Sb2Ga2AlN5 (R3m)

This crystal was modelled from In2Ga2AlN5 (R3m; itself made from InN by substitution) by replacing In by Sb.

Method
Structure relaxed by r2SCAN in our DFT code. Relaxed separately: PBEsol (our DFT code) and the machine-learned potential PET-OMat-S.

Computing times, on virtual CPUs of a shared Intel Xeon server
Method | k-points | One run
r2SCAN (our DFT code) | 12×12×12 | 3.8 min on 4 CPUs
r2SCAN (VASP) | 12×12×12 | not given
PBEsol (our DFT code) | 12×12×12 | 4.8 min on 2 CPUs
r2SCAN+rVV10 (our DFT code) | 12×12×12 | 6 min on 1 CPU
HSE06 (our DFT code) | 7×7×7 | 2.4 min on 6 CPUs
PET-OMat-S | n/a | under 1 s on 1 CPU
One run is the wall time to compute the 10-atom cell from scratch, at fixed geometry with those k-points, plus any analysis of its bands, orbitals and charges, which differs between methods.

A machine-learned potential finds that this structure, once disturbed, distorts and gains at least 57 meV per atom. The density of states is a broadened average over interpolated bands, and can be 20% or more from the value at the Fermi level itself.

Properties
Method | Formation energy (eV/atom) | Volume per atom (Å³) | Density of states at E_F (states/eV per atom)
r2SCAN | −0.111 | 14.64 | 0.50
PBEsol | −0.096 | 13.86 | 0.53
PET-OMat-S | −0.086 | 14.66 | n/a

It has no band gap in r2SCAN, and the states at the Fermi level are mainly N p. In VASP, r2SCAN gives a formation energy of −0.155 eV/atom.

Stability
At 0 K, PET-OMat-S finds it unstable against strain.

Structure
The crystal is trigonal (R3m). Its primitive cell in extended XYZ format, in Å:
10
Lattice="1.6032 2.7767 0 -1.6032 2.7767 0 0 -1.8512 16.4388" pbc="T T T"
N 0 3.702 14.007
N 0 1.851 11.453
N 0 0 6.846
N 0 3.702 4.329
N 0 0 16.382
Al 0 3.702 16.036
Ga 0 1.851 13.52
Ga 0 3.702 6.585
Sb 0 0 10.325
Sb 0 1.851 3.259